Relaxed structures: Rb2KCu3As2

One point defect at a time was put into Rb2KCu3As2: Rb vacancy; K-on-Rb antisite; Rb interstitial. The perfect cell has 32 atoms. Its lattice was held, and the atoms relaxed.

Rb2KCu3As2 (R-3m), relaxed in r2SCAN (our DFT code):
{"group": "R-3m", "cell": {"a": 5.981, "c": 20.628}, "sites": [["As", "6c", 0, 0, 0.2427], ["Cu", "9d", 0, 0.5, 0.5], ["K", "3a", 0, 0, 0], ["Rb", "6c", 0, 0, 0.4105]]}

Rb2KCu3As2 (R-3m), relaxed in r2SCAN+SOC (our DFT code):
{"group": "R-3m", "cell": {"a": 5.981, "c": 20.628}, "sites": [["As", "6c", 0, 0, 0.2427], ["Cu", "9d", 0, 0.5, 0.5], ["K", "3a", 0, 0, 0], ["Rb", "6c", 0, 0, 0.4105]]}

Rb2KCu3As2 (R-3m), relaxed in LDA (CP2K):
{"group": "R-3m", "cell": {"a": 5.779, "c": 20.238}, "sites": [["As", "6c", 0, 0, 0.2465], ["Cu", "9d", 0, 0.5, 0.5], ["K", "3a", 0, 0, 0], ["Rb", "6c", 0, 0, 0.4108]]}

A neutral Rb vacancy in Rb2KCu3As2 (R-3m), 32-atom cell, relaxed in r2SCAN (our DFT code):
{"group": "R3m", "cell": {"a": 11.963, "c": 20.628}, "sites": [["As", "3a", 0, 0, 0.2476], ["As", "3a", 0, 0, 0.7536], ["As", "9b", 0.0015, 0.5008, 0.2727], ["As", "9b", 0.1785, 0.3569, 0.0791], ["Cu", "9b", 0.0742, 0.1484, 0.6694], ["Cu", "9b", 0.1557, 0.0778, 0.33], ["Cu", "18c", 0.024, 0.2688, 0.9979], ["K", "3a", 0, 0, 0.4924], ["K", "9b", 0.2073, 0.4146, 0.8025], ["Rb", "3a", 0, 0, 0.9207], ["Rb", "9b", 0.1685, 0.337, 0.2471], ["Rb", "9b", 0.1719, 0.3437, 0.4357]]}

A neutral Rb vacancy in Rb2KCu3As2 (R-3m), 32-atom cell, relaxed in PBEsol (our DFT code):
{"group": "R3m", "cell": {"a": 11.777, "c": 20.514}, "sites": [["As", "3a", 0, 0, 0.2543], ["As", "3a", 0, 0, 0.7475], ["As", "9b", 0.0014, 0.5007, 0.7702], ["As", "9b", 0.1776, 0.3552, 0.5805], ["Cu", "9b", 0.0749, 0.1499, 0.1695], ["Cu", "9b", 0.1563, 0.0781, 0.8307], ["Cu", "18c", 0.0233, 0.2691, 0.4978], ["K", "3a", 0, 0, 0.9941], ["K", "9b", 0.2064, 0.4127, 0.3035], ["Rb", "3a", 0, 0, 0.4204], ["Rb", "9b", 0.1684, 0.3367, 0.747], ["Rb", "9b", 0.1715, 0.343, 0.9345]]}

A neutral Rb vacancy in Rb2KCu3As2 (R-3m), 32-atom cell, relaxed in r2SCAN+SOC (our DFT code):
{"group": "R3m", "cell": {"a": 11.962, "c": 20.628}, "sites": [["As", "3a", 0, 0, 0.2536], ["As", "3a", 0, 0, 0.7476], ["As", "9b", 0.0017, 0.5008, 0.7726], ["As", "9b", 0.1784, 0.3568, 0.5791], ["Cu", "9b", 0.0742, 0.1484, 0.1695], ["Cu", "9b", 0.1557, 0.0779, 0.83], ["Cu", "18c", 0.0239, 0.2689, 0.4979], ["K", "3a", 0, 0, 0.9924], ["K", "9b", 0.2073, 0.4146, 0.3025], ["Rb", "3a", 0, 0, 0.4208], ["Rb", "9b", 0.1685, 0.337, 0.7471], ["Rb", "9b", 0.1719, 0.3437, 0.9357]]}

A neutral Rb vacancy in Rb2KCu3As2 (R-3m), 32-atom cell, relaxed in LDA (CP2K):
{"group": "R3m", "cell": {"a": 11.558, "c": 20.238}, "sites": [["As", "3a", 0, 0, 0.2569], ["As", "3a", 0, 0, 0.7463], ["As", "9b", 0.0029, 0.5015, 0.7666], ["As", "9b", 0.1762, 0.3524, 0.5825], ["Cu", "9b", 0.075, 0.1501, 0.1697], ["Cu", "9b", 0.1576, 0.0788, 0.8311], ["Cu", "18c", 0.0221, 0.2684, 0.4975], ["K", "3a", 0, 0, 0.9967], ["K", "9b", 0.2039, 0.4077, 0.3052], ["Rb", "3a", 0, 0, 0.421], ["Rb", "9b", 0.168, 0.336, 0.7465], ["Rb", "9b", 0.1708, 0.3415, 0.9333]]}

A neutral K-on-Rb antisite in Rb2KCu3As2 (R-3m), 32-atom cell, relaxed in r2SCAN (our DFT code):
{"group": "R3m", "cell": {"a": 11.963, "c": 20.628}, "sites": [["As", "3a", 0, 0, 0.2641], ["As", "3a", 0, 0, 0.7439], ["As", "9b", 0.0047, 0.5023, 0.2554], ["As", "9b", 0.0124, 0.5062, 0.7428], ["Cu", "9b", 0.0819, 0.1638, 0.6661], ["Cu", "9b", 0.1791, 0.0895, 0.3332], ["Cu", "18c", 0.0894, 0.4167, 0.6669], ["K", "3a", 0, 0, 0.0932], ["K", "3a", 0, 0, 0.5062], ["K", "9b", 0.0031, 0.5016, 0.4976], ["Rb", "3a", 0, 0, 0.9121], ["Rb", "9b", 0.0038, 0.5019, 0.088], ["Rb", "9b", 0.004, 0.502, 0.91]]}

A neutral K-on-Rb antisite in Rb2KCu3As2 (R-3m), 32-atom cell, relaxed in PBEsol (our DFT code):
{"group": "R3m", "cell": {"a": 11.777, "c": 20.514}, "sites": [["As", "3a", 0, 0, 0.2448], ["As", "3a", 0, 0, 0.7625], ["As", "9b", 0.0034, 0.5017, 0.7544], ["As", "9b", 0.0113, 0.5057, 0.2447], ["Cu", "9b", 0.0822, 0.1644, 0.166], ["Cu", "9b", 0.1798, 0.0899, 0.8328], ["Cu", "18c", 0.0884, 0.4172, 0.1668], ["K", "3a", 0, 0, 0.0052], ["K", "3a", 0, 0, 0.5921], ["K", "9b", 0.0022, 0.5011, 0.9978], ["Rb", "3a", 0, 0, 0.4118], ["Rb", "9b", 0.0033, 0.5016, 0.5879], ["Rb", "9b", 0.0034, 0.5017, 0.4105]]}

A neutral K-on-Rb antisite in Rb2KCu3As2 (R-3m), 32-atom cell, relaxed in r2SCAN+SOC (our DFT code):
{"group": "R3m", "cell": {"a": 11.962, "c": 20.628}, "sites": [["As", "3a", 0, 0, 0.2439], ["As", "3a", 0, 0, 0.7641], ["As", "9b", 0.0046, 0.5023, 0.7554], ["As", "9b", 0.0124, 0.5062, 0.2428], ["Cu", "9b", 0.0819, 0.1638, 0.1661], ["Cu", "9b", 0.1792, 0.0896, 0.8332], ["Cu", "18c", 0.0894, 0.4167, 0.1669], ["K", "3a", 0, 0, 0.0062], ["K", "3a", 0, 0, 0.5932], ["K", "9b", 0.0031, 0.5016, 0.9976], ["Rb", "3a", 0, 0, 0.4121], ["Rb", "9b", 0.0037, 0.5019, 0.588], ["Rb", "9b", 0.004, 0.502, 0.41]]}

A neutral K-on-Rb antisite in Rb2KCu3As2 (R-3m), 32-atom cell, relaxed in LDA (CP2K):
{"group": "R3m", "cell": {"a": 11.558, "c": 20.238}, "sites": [["As", "3a", 0, 0, 0.247], ["As", "3a", 0, 0, 0.7609], ["As", "9b", 0.0034, 0.5017, 0.752], ["As", "9b", 0.0126, 0.5063, 0.2472], ["Cu", "9b", 0.0823, 0.1646, 0.166], ["Cu", "9b", 0.1821, 0.0911, 0.8324], ["Cu", "18c", 0.0891, 0.4175, 0.1669], ["K", "3a", 0, 0, 0.0056], ["K", "3a", 0, 0, 0.5929], ["K", "9b", 0.0028, 0.5014, 0.9978], ["Rb", "3a", 0, 0, 0.4116], ["Rb", "9b", 0.0036, 0.5018, 0.4105], ["Rb", "9b", 0.004, 0.502, 0.5878]]}

A neutral Rb interstitial in Rb2KCu3As2 (R-3m), 32-atom cell, relaxed in r2SCAN (our DFT code):
33
Lattice="5.9814 3.4534 -6.8761 5.9814 -3.4534 6.8761 0 -6.9067 -6.8761" pbc="T T T"
Cu 4.851 -2.827 -10.332
As 6.436 -3.464 -8.742
Rb 6.427 0.182 -8.6
Rb 3.076 -4.855 -8.508
Rb 9.054 -5.518 -8.396
K 0.093 -6.897 -6.89
Rb 4.412 -1.727 -6.876
Rb 6.427 -3.635 -5.152
As 3.065 -4.723 -5.07
As 6.436 0.011 -5.01
As 9.051 -5.687 -4.866
Cu 3.046 -2.801 -3.734
Cu 1.774 -5.888 -3.479
Cu 4.363 -5.88 -3.471
Cu 7.29 -6.255 -3.418
Cu 7.755 -1.019 -3.398
Cu 10.345 -1.027 -3.405
Cu 4.851 -0.626 -3.42
Cu 6.214 1.727 -3.438
Cu 9.028 -4.105 -3.142
As 3.069 -1.219 -2.01
As 5.688 -6.92 -1.862
As 9.047 -2.184 -1.806
Rb 5.692 -3.261 -1.749
K 3.066 -5.18 0
K 7.488 -5.18 0
K 6.074 -0.01 0.014
Rb 3.072 -1.389 1.52
Rb 9.057 -2.052 1.632
Rb 5.692 -7.099 1.749
As 5.688 -3.44 1.862
Cu 7.29 -4.105 3.418
Cu 5.924 -1.727 3.438

A neutral Rb interstitial in Rb2KCu3As2 (R-3m), 32-atom cell, relaxed in PBEsol (our DFT code):
33
Lattice="5.8884 3.3996 -6.838 5.8884 -3.3996 6.838 0 -6.7993 -6.838" pbc="T T T"
Cu 4.791 -2.771 -10.262
As 6.337 -3.424 -8.651
Rb 6.328 0.172 -8.567
Rb 3.025 -4.78 -8.466
Rb 8.915 -5.428 -8.329
Rb 4.352 -1.7 -6.838
As 3.017 -4.674 -5.061
Rb 6.328 -3.571 -5.109
As 6.337 0.025 -5.025
As 8.91 -5.596 -4.846
Cu 3.006 -2.759 -3.732
Cu 1.722 -5.832 -3.475
Cu 4.315 -5.821 -3.466
Cu 7.159 -6.152 -3.397
Cu 7.61 -0.967 -3.363
Cu 10.204 -0.979 -3.372
Cu 4.791 -0.629 -3.414
Cu 6.143 1.7 -3.419
Cu 8.894 -4.04 -3.106
As 3.022 -1.204 -1.992
As 5.598 -6.824 -1.813
As 8.905 -2.125 -1.777
Rb 5.602 -3.218 -1.75
K 3.017 -5.099 0
K 7.377 -5.099 0
K 0.087 0.002 -0.004
K 5.976 -0.002 0.004
Rb 3.027 -1.371 1.491
Rb 8.914 -2.019 1.628
Rb 5.602 -6.981 1.75
As 5.598 -3.375 1.813
Cu 7.159 -4.047 3.397
Cu 5.808 -1.7 3.419

A neutral Rb interstitial in Rb2KCu3As2 (R-3m), 32-atom cell, relaxed in r2SCAN+SOC (our DFT code):
33
Lattice="5.9812 3.4533 -6.8759 5.9812 -3.4533 6.8759 0 -6.9065 -6.8759" pbc="T T T"
Cu 4.851 -2.827 -10.333
As 6.437 -3.463 -8.744
Rb 6.427 0.183 -8.599
Rb 3.076 -4.854 -8.508
Rb 9.054 -5.518 -8.398
K 0.093 -6.896 -6.888
Rb 4.413 -1.727 -6.876
Rb 6.427 -3.636 -5.153
As 3.065 -4.719 -5.072
As 6.437 0.009 -5.008
As 9.051 -5.687 -4.869
Cu 3.046 -2.799 -3.732
Cu 1.774 -5.884 -3.479
Cu 4.362 -5.877 -3.471
Cu 7.291 -6.255 -3.42
Cu 7.755 -1.023 -3.397
Cu 10.343 -1.03 -3.405
Cu 4.851 -0.626 -3.419
Cu 6.212 1.727 -3.438
Cu 9.028 -4.107 -3.144
As 3.069 -1.219 -2.007
As 5.688 -6.918 -1.864
As 9.046 -2.188 -1.804
Rb 5.691 -3.261 -1.749
K 3.065 -5.18 0
K 7.488 -5.18 0
K 6.074 -0.01 0.013
Rb 3.072 -1.389 1.522
Rb 9.057 -2.053 1.633
Rb 5.691 -7.098 1.749
As 5.688 -3.441 1.864
Cu 7.291 -4.104 3.42
Cu 5.926 -1.727 3.438

A neutral Rb interstitial in Rb2KCu3As2 (R-3m), 32-atom cell, relaxed in LDA (CP2K):
33
Lattice="5.7789 3.3364 -6.7461 5.7789 -3.3364 6.7461 0 -6.6728 -6.7461" pbc="T T T"
Cu 4.735 -2.73 -10.14
As 6.241 -3.367 -8.486
Rb 6.224 0.155 -8.453
Rb 2.971 -4.646 -8.358
Rb 8.747 -5.364 -8.199
Rb 4.266 -1.668 -6.746
As 2.963 -4.559 -5.024
Rb 6.224 -3.491 -5.039
As 6.241 0.031 -5.006
As 8.742 -5.527 -4.821
Cu 2.948 -2.647 -3.702
Cu 6.988 -6.051 -3.367
Cu 1.688 -5.725 -3.436
Cu 4.245 -5.72 -3.429
Cu 4.735 -0.606 -3.352
Cu 6.051 1.668 -3.373
Cu 10.024 -0.953 -3.317
Cu 7.467 -0.947 -3.31
Cu 8.727 -4.026 -3.044
As 2.963 -1.146 -1.926
As 5.473 -6.707 -1.734
Rb 5.484 -3.173 -1.726
As 8.742 -2.114 -1.722
K 2.961 -5.005 0
K 7.24 -5.005 0
K 0.086 0.005 -0.009
K 5.865 -0.005 0.009
Rb 2.968 -1.309 1.453
Rb 8.75 -2.027 1.612
Rb 5.484 -6.837 1.726
As 5.473 -3.302 1.734
Cu 6.988 -3.958 3.367
Cu 5.675 -1.668 3.373
